Monoclinic NiPS4 from first principles

This crystal was derived from CrPS4 (C2/m) by replacing Cr by Ni.

Method
The geometry is from rVV10 (our DFT code, 420 eV cutoff) under symmetry constraints. Single-point runs followed with LDA (VASP). Values from r2SCAN+rVV10 (VASP) follow a separate relaxation.

Computing times, on virtual CPUs of a shared Intel Xeon (Granite Rapids) server
Method | k-points | One run
rVV10 (our DFT code) | 5×5×5 | 1.8 min on 2 CPUs
LDA (VASP) | 5×5×5 | not given
r2SCAN+rVV10 (VASP) | 5×5×5 | not given
HSE06 (our DFT code) | 3×3×3 | 3.6 min on 4 CPUs
One run is the wall time to compute the 12-atom cell from scratch, at fixed geometry with those k-points, plus any analysis of its bands, orbitals and charges, which differs between methods.

The density of states is a broadened average over interpolated bands, and can be 20% or more from the value at the Fermi level itself. The formation energy's elemental references include orthorhombic P and the S8 molecule. Bulk NiPS4 was computed with parallel spins. At its relaxed geometry under rVV10, the lower of two antiparallel starts ends within 15 meV per magnetic atom, so the true order is left open. The geometry comes from the rVV10 functional, which tends to make lattice constants too large, by up to about 3%.

Structure
{"space_group": "C2/m (No. 12)", "abc_angstrom": [10.812, 7.325, 5.908], "angles": [90, 90.66, 90], "sites": [["P", "4i", 0.2899, 0, 0.1649], ["S", "8j", 0.3628, 0.2366, 0.2964], ["S", "4i", 0.0992, 0, 0.1976], ["S", "4i", 0.6248, 0, 0.1555], ["Ni", "4g", 0, 0.2571, 0]]}

Properties
Formation energy (eV/atom): rVV10 gives −0.318
Spin moment per atom (μB): rVV10 gives 0.15, r2SCAN+rVV10 gives 0.17, LDA gives 0.00
Volume per atom (Å³): rVV10 gives 19.49, r2SCAN+rVV10 gives 18.96
Density of states within 0.4 eV of E_F (states/eV per atom): rVV10 gives 0.39, r2SCAN+rVV10 gives 0.26, LDA gives 0.50

It has no band gap in rVV10, and the states at the Fermi level are mainly S p and Ni d.